Relaxed structures: V6Cu3Ag

Biaxial strain was applied to V6Cu3Ag in the (100) plane. Positive strain is tensile. Indices refer to the conventional cell of the ordered crystal (Amm2). On the tetragonal axes of the simpler crystal in which Ag and Cu aren't told apart, (100) is of the type {110}. The atoms and the rest of the lattice relaxed, so that the only stress is the imposed one.

V6Cu3Ag (Amm2), relaxed in PBEsol (GPAW):
{"group": "Amm2", "cell": {"a": 4.282, "b": 4.283, "c": 14.155}, "sites": [["Ag", "2a", 0, 0, 0.7954], ["Cu", "2a", 0, 0, 0.1981], ["Cu", "2b", 0.5, 0, 0.2971], ["Cu", "2b", 0.5, 0, 0.6977], ["V", "2a", 0, 0, 0.0027], ["V", "2a", 0, 0, 0.4062], ["V", "2a", 0, 0, 0.5972], ["V", "2b", 0.5, 0, 0.0988], ["V", "2b", 0.5, 0, 0.5005], ["V", "2b", 0.5, 0, 0.9062]]}

V6Cu3Ag (Amm2), -2% biaxial strain in the (100) plane, relaxed in r2SCAN (VASP):
{"group": "Amm2", "cell": {"a": 4.367, "b": 4.215, "c": 13.94}, "sites": [["Ag", "2a", 0, 0, 0.2051], ["Cu", "2a", 0, 0, 0.802], ["Cu", "2b", 0.5, 0, 0.3008], ["Cu", "2b", 0.5, 0, 0.7034], ["V", "2a", 0, 0, 0.4025], ["V", "2a", 0, 0, 0.594], ["V", "2a", 0, 0, 0.9972], ["V", "2b", 0.5, 0, 0.0953], ["V", "2b", 0.5, 0, 0.4997], ["V", "2b", 0.5, 0, 0.9]]}

V6Cu3Ag (Amm2), -2% biaxial strain in the (100) plane, relaxed in PBEsol (GPAW):
{"group": "Amm2", "cell": {"a": 4.347, "b": 4.197, "c": 13.871}, "sites": [["Ag", "2a", 0, 0, 0.2048], ["Cu", "2a", 0, 0, 0.8019], ["Cu", "2b", 0.5, 0, 0.3008], ["Cu", "2b", 0.5, 0, 0.7033], ["V", "2a", 0, 0, 0.4024], ["V", "2a", 0, 0, 0.5943], ["V", "2a", 0, 0, 0.9974], ["V", "2b", 0.5, 0, 0.0953], ["V", "2b", 0.5, 0, 0.4996], ["V", "2b", 0.5, 0, 0.9003]]}

V6Cu3Ag (Amm2), -1% biaxial strain in the (100) plane, relaxed in r2SCAN (VASP):
{"group": "Amm2", "cell": {"a": 4.335, "b": 4.258, "c": 14.082}, "sites": [["Ag", "2a", 0, 0, 0.205], ["Cu", "2a", 0, 0, 0.802], ["Cu", "2b", 0.5, 0, 0.3016], ["Cu", "2b", 0.5, 0, 0.7032], ["V", "2a", 0, 0, 0.4026], ["V", "2a", 0, 0, 0.5938], ["V", "2a", 0, 0, 0.9972], ["V", "2b", 0.5, 0, 0.0945], ["V", "2b", 0.5, 0, 0.4996], ["V", "2b", 0.5, 0, 0.9004]]}

V6Cu3Ag (Amm2), -1% biaxial strain in the (100) plane, relaxed in PBEsol (GPAW):
{"group": "Amm2", "cell": {"a": 4.316, "b": 4.24, "c": 14.012}, "sites": [["Ag", "2a", 0, 0, 0.2047], ["Cu", "2a", 0, 0, 0.8019], ["Cu", "2b", 0.5, 0, 0.3015], ["Cu", "2b", 0.5, 0, 0.7031], ["V", "2a", 0, 0, 0.4025], ["V", "2a", 0, 0, 0.5941], ["V", "2a", 0, 0, 0.9973], ["V", "2b", 0.5, 0, 0.0946], ["V", "2b", 0.5, 0, 0.4995], ["V", "2b", 0.5, 0, 0.9007]]}

V6Cu3Ag (Amm2), +1% biaxial strain in the (100) plane, relaxed in r2SCAN (VASP):
{"group": "Amm2", "cell": {"a": 4.266, "b": 4.344, "c": 14.367}, "sites": [["Ag", "2a", 0, 0, 0.7952], ["Cu", "2a", 0, 0, 0.1979], ["Cu", "2b", 0.5, 0, 0.2974], ["Cu", "2b", 0.5, 0, 0.6968], ["V", "2a", 0, 0, 0.0028], ["V", "2a", 0, 0, 0.4066], ["V", "2a", 0, 0, 0.597], ["V", "2b", 0.5, 0, 0.0987], ["V", "2b", 0.5, 0, 0.5005], ["V", "2b", 0.5, 0, 0.9071]]}

V6Cu3Ag (Amm2), +1% biaxial strain in the (100) plane, relaxed in PBEsol (GPAW):
{"group": "Amm2", "cell": {"a": 4.249, "b": 4.326, "c": 14.295}, "sites": [["Ag", "2a", 0, 0, 0.7955], ["Cu", "2a", 0, 0, 0.1981], ["Cu", "2b", 0.5, 0, 0.2974], ["Cu", "2b", 0.5, 0, 0.6969], ["V", "2a", 0, 0, 0.0028], ["V", "2a", 0, 0, 0.4064], ["V", "2a", 0, 0, 0.597], ["V", "2b", 0.5, 0, 0.0984], ["V", "2b", 0.5, 0, 0.5006], ["V", "2b", 0.5, 0, 0.907]]}

V6Cu3Ag (Amm2), +2% biaxial strain in the (100) plane, relaxed in r2SCAN (VASP):
{"group": "Amm2", "cell": {"a": 4.231, "b": 4.387, "c": 14.509}, "sites": [["Ag", "2a", 0, 0, 0.7954], ["Cu", "2a", 0, 0, 0.1979], ["Cu", "2b", 0.5, 0, 0.2977], ["Cu", "2b", 0.5, 0, 0.6959], ["V", "2a", 0, 0, 0.0029], ["V", "2a", 0, 0, 0.4068], ["V", "2a", 0, 0, 0.5967], ["V", "2b", 0.5, 0, 0.0982], ["V", "2b", 0.5, 0, 0.5006], ["V", "2b", 0.5, 0, 0.9079]]}

V6Cu3Ag (Amm2), +2% biaxial strain in the (100) plane, relaxed in PBEsol (GPAW):
{"group": "Amm2", "cell": {"a": 4.215, "b": 4.369, "c": 14.437}, "sites": [["Ag", "2a", 0, 0, 0.7956], ["Cu", "2a", 0, 0, 0.1981], ["Cu", "2b", 0.5, 0, 0.2978], ["Cu", "2b", 0.5, 0, 0.6961], ["V", "2a", 0, 0, 0.0028], ["V", "2a", 0, 0, 0.4067], ["V", "2a", 0, 0, 0.5967], ["V", "2b", 0.5, 0, 0.0979], ["V", "2b", 0.5, 0, 0.5006], ["V", "2b", 0.5, 0, 0.9078]]}

V6Cu3Ag (Amm2), +2% biaxial strain in the (100) plane, other dimensions held, relaxed in r2SCAN (VASP):
{"group": "Amm2", "cell": {"a": 4.302, "b": 4.387, "c": 14.509}, "sites": [["Ag", "2a", 0, 0, 0.7953], ["Cu", "2a", 0, 0, 0.1976], ["Cu", "2b", 0.5, 0, 0.2978], ["Cu", "2b", 0.5, 0, 0.6963], ["V", "2a", 0, 0, 0.0028], ["V", "2a", 0, 0, 0.4071], ["V", "2a", 0, 0, 0.5966], ["V", "2b", 0.5, 0, 0.0983], ["V", "2b", 0.5, 0, 0.5006], ["V", "2b", 0.5, 0, 0.9077]]}

V6Cu3Ag (Amm2), +2% biaxial strain in the (100) plane, other dimensions held, relaxed in PBEsol (GPAW):
{"group": "Amm2", "cell": {"a": 4.282, "b": 4.369, "c": 14.437}, "sites": [["Ag", "2a", 0, 0, 0.7956], ["Cu", "2a", 0, 0, 0.1978], ["Cu", "2b", 0.5, 0, 0.2978], ["Cu", "2b", 0.5, 0, 0.6965], ["V", "2a", 0, 0, 0.0027], ["V", "2a", 0, 0, 0.4069], ["V", "2a", 0, 0, 0.5967], ["V", "2b", 0.5, 0, 0.098], ["V", "2b", 0.5, 0, 0.5006], ["V", "2b", 0.5, 0, 0.9075]]}
